Relaxed structures: In3GaN4

One point defect at a time was put into In3GaN4: N vacancy (site 2 of 4); Ga vacancy. The perfect cell has 32 atoms. Its lattice was held, and the atoms relaxed.

In3GaN4 (P3m1), relaxed in PBE (VASP):
{"group": "P3m1", "cell": {"a": 3.493, "c": 11.372}, "sites": [["Ga", "1a", 0, 0, 0.7535], ["In", "1a", 0, 0, 0.2505], ["In", "1b", "1/3", "2/3", 0.5099], ["In", "1b", "1/3", "2/3", 0.9912], ["N", "1a", 0, 0, 0.4422], ["N", "1a", 0, 0, 0.9252], ["N", "1b", "1/3", "2/3", 0.183], ["N", "1b", "1/3", "2/3", 0.7037]]}

A neutral N vacancy (site 2 of 4) in In3GaN4 (P3m1), 32-atom cell, spin-polarized, relaxed in PBE (VASP):
{"group": "P3m1", "cell": {"a": 6.986, "c": 11.372}, "sites": [["Ga", "1a", 0, 0, 0.246], ["Ga", "3d", 0.5004, 0.0008, 0.2474], ["In", "1a", 0, 0, 0.7486], ["In", "1c", "2/3", "1/3", 0.0092], ["In", "1c", "2/3", "1/3", 0.4894], ["In", "3d", 0.1606, 0.3213, 0.4914], ["In", "3d", 0.1668, 0.3336, 0.0089], ["In", "3d", 0.5005, 0.0009, 0.749], ["N", "1a", 0, 0, 0.0743], ["N", "1c", "2/3", "1/3", 0.2961], ["N", "1c", "2/3", "1/3", 0.8172], ["N", "3d", 0.0003, 0.5002, 0.0754], ["N", "3d", 0.0015, 0.5008, 0.5567], ["N", "3d", 0.1661, 0.3321, 0.297], ["N", "3d", 0.1665, 0.333, 0.8157]]}

A neutral Ga vacancy in In3GaN4 (P3m1), 32-atom cell, spin-polarized, relaxed in PBE (VASP):
{"group": "P3m1", "cell": {"a": 6.986, "c": 11.372}, "sites": [["Ga", "3d", 0.3332, 0.1666, 0.2462], ["In", "1a", 0, 0, 0.0079], ["In", "1a", 0, 0, 0.4907], ["In", "1b", "1/3", "2/3", 0.7506], ["In", "3d", 0.3321, 0.166, 0.7495], ["In", "3d", 0.5007, 0.0014, 0.4911], ["In", "3d", 0.5035, 0.0071, 0.0089], ["N", "1a", 0, 0, 0.2961], ["N", "1a", 0, 0, 0.8176], ["N", "1b", "1/3", "2/3", 0.0462], ["N", "1b", "1/3", "2/3", 0.5571], ["N", "3d", 0.3311, 0.1655, 0.0749], ["N", "3d", 0.3318, 0.1659, 0.5597], ["N", "3d", 0.5008, 0.0015, 0.8165], ["N", "3d", 0.5263, 0.0527, 0.3033]]}
